Computed properties of Ta4Ge3C (P-43m)

This crystal was modelled from SiGe (F-43m) by replacing 25% of the Ge by C in an ordered pattern, then replacing Si by Ta.

GPAW relaxed the cell in PBE, with GPAW's PBE PAW data sets, plane waves to 550 eV, Gaussian smearing of 0.1 eV. A copy was also relaxed with the machine-learned potential PET-OMAD-S and SCAN (VASP).

Computing times, on virtual CPUs of a shared server
Method | k-points | One run
PBE (GPAW) | 7×7×7 | 71 s on 2 CPUs
SCAN (VASP) | 7×7×7 | not given
PET-OMAD-S | n/a | under 1 s on 1 CPU
One run is the wall time to compute the 8-atom cell from scratch, at fixed geometry with those k-points, plus any analysis of its bands, orbitals and charges, which differs between methods.

A machine-learned potential finds that this structure, once disturbed, distorts and gains at least 624 meV per atom. The density of states is a broadened average over interpolated bands, and can be 20% or more from the value at the Fermi level itself. PBE: This metal's shear constants change too much with the k-mesh or smearing to give. The formation energy's elemental references include diamond-cubic C.

The crystal is cubic (P-43m). Its primitive cell in JSON:
{"lattice_angstrom": [[3.2132, -2.2721, -3.9354], [3.2132, 4.5442, 0.0], [3.2132, -2.2721, 3.9354]], "species": ["Ta", "Ta", "Ta", "Ta", "C", "Ge", "Ge", "Ge"], "fractional": [[0.0362, 0.0362, 0.0362], [0.0362, 0.4638, 0.4638], [0.4638, 0.0362, 0.4638], [0.4638, 0.4638, 0.0362], [0.25, 0.25, 0.25], [0.25, 0.75, 0.75], [0.75, 0.25, 0.75], [0.75, 0.75, 0.25]]}

At 0 K, PBE finds it unstable against strain. In PBE it is unstable against its elements.

Method | Formation energy (eV/atom) | Volume per atom (Å³) | Density of states at E_F (states/eV per atom) | Highest phonon at Γ (cm⁻¹)
PBE | 0.675 | 21.55 | 0.53 | n/a
PET-OMAD-S | 0.681 | 20.79 | n/a | 648
SCAN | 0.699 | 20.75 | 0.46 | n/a

It has no band gap in PBE, and the states at the Fermi level are mainly Ta d.